Relaxed structures: Pd3Ni

Films of Pd3Ni with (0001) faces were cut to different thicknesses. Each has the bulk's composition, and bare surfaces. The in-plane lattice was held at the bulk's, and all atoms relaxed.

Pd3Ni (P63/mmc), spin-polarized, relaxed in r2SCAN (VASP):
{"group": "P6_3/mmc", "cell": {"a": 5.453, "c": 4.383}, "sites": [["Ni", "2d", "1/3", "2/3", 0.75], ["Pd", "6h", 0.1698, 0.3397, 0.25]]}

Pd3Ni (P63/mmc), spin-polarized, relaxed in PBEsol (Quantum ESPRESSO):
{"group": "P6_3/mmc", "cell": {"a": 5.367, "c": 4.405}, "sites": [["Ni", "2d", "1/3", "2/3", 0.75], ["Pd", "6h", 0.169, 0.338, 0.25]]}

The (0001) surface of Pd3Ni (P63/mmc), 4.4 Å film, spin-polarized, relaxed in r2SCAN (VASP):
8
Lattice="5.4534 0 0 -2.7267 4.7228 0 0 0 15.2029" pbc="T T F"
Pd 0 1.585 6.486
Pd -1.354 3.93 6.486
Pd 1.354 3.93 6.486
Ni 2.727 1.574 6.697
Ni 0 3.149 8.506
Pd 1.373 0.792 8.717
Pd 4.081 0.792 8.717
Pd 2.727 3.138 8.717

The (0001) surface of Pd3Ni (P63/mmc), 4.4 Å film, spin-polarized, relaxed in PBEsol (Quantum ESPRESSO):
8
Lattice="5.3665 0 0 -2.6833 4.6475 0 0 0 15.2029" pbc="T T F"
Pd 0 1.555 6.477
Pd -1.337 3.87 6.477
Pd 1.337 3.87 6.477
Ni 2.683 1.549 6.668
Ni 0 3.098 8.535
Pd 1.347 0.778 8.725
Pd 4.02 0.778 8.725
Pd 2.683 3.092 8.725

The (0001) surface of Pd3Ni (P63/mmc), 6.6 Å film, spin-polarized, relaxed in r2SCAN (VASP):
12
Lattice="5.4534 0 0 -2.7267 4.7228 0 0 0 17.4059" pbc="T T F"
Pd 0 1.597 6.489
Pd -1.343 3.924 6.489
Pd 1.343 3.924 6.489
Ni 2.727 1.574 6.645
Pd 1.375 0.794 8.703
Pd 4.078 0.794 8.703
Ni 0 3.149 8.703
Pd 2.727 3.135 8.703
Ni 2.727 1.574 10.761
Pd 0 1.597 10.917
Pd -1.343 3.924 10.917
Pd 1.343 3.924 10.917

The (0001) surface of Pd3Ni (P63/mmc), 6.6 Å film, spin-polarized, relaxed in PBEsol (Quantum ESPRESSO):
12
Lattice="5.3665 0 0 -2.6833 4.6475 0 0 0 17.4059" pbc="T T F"
Pd 0 1.563 6.489
Pd -1.33 3.866 6.489
Pd 1.33 3.866 6.489
Ni 2.683 1.549 6.625
Pd 1.351 0.78 8.703
Pd 4.015 0.78 8.703
Ni 0 3.098 8.703
Pd 2.683 3.087 8.703
Ni 2.683 1.549 10.781
Pd 0 1.563 10.917
Pd -1.33 3.866 10.917
Pd 1.33 3.866 10.917

The (0001) surface of Pd3Ni (P63/mmc), 8.8 Å film, spin-polarized, relaxed in r2SCAN (VASP):
16
Lattice="5.4534 0 0 -2.7267 4.7228 0 0 0 19.6088" pbc="T T F"
Pd 0 1.593 6.48
Pd -1.347 3.926 6.48
Pd 1.347 3.926 6.48
Ni 2.727 1.574 6.634
Ni 0 3.149 8.587
Pd 1.381 0.797 8.703
Pd 4.072 0.797 8.703
Pd 2.727 3.128 8.703
Pd 0 1.595 10.905
Pd -1.345 3.925 10.905
Pd 1.345 3.925 10.905
Ni 2.727 1.574 11.022
Ni 0 3.149 12.975
Pd 1.38 0.797 13.129
Pd 4.074 0.797 13.129
Pd 2.727 3.13 13.129

The (0001) surface of Pd3Ni (P63/mmc), 8.8 Å film, spin-polarized, relaxed in PBEsol (Quantum ESPRESSO):
16
Lattice="5.3665 0 0 -2.6833 4.6475 0 0 0 19.6088" pbc="T T F"
Pd 0 1.562 6.487
Pd -1.33 3.866 6.487
Pd 1.33 3.866 6.487
Ni 2.683 1.549 6.624
Pd 1.357 0.784 8.71
Pd 4.009 0.784 8.71
Ni 0 3.098 8.688
Pd 2.683 3.08 8.71
Ni 2.683 1.549 10.921
Pd 0 1.567 10.899
Pd -1.326 3.864 10.899
Pd 1.326 3.864 10.899
Ni 0 3.098 12.985
Pd 1.353 0.781 13.122
Pd 4.014 0.781 13.122
Pd 2.683 3.085 13.122
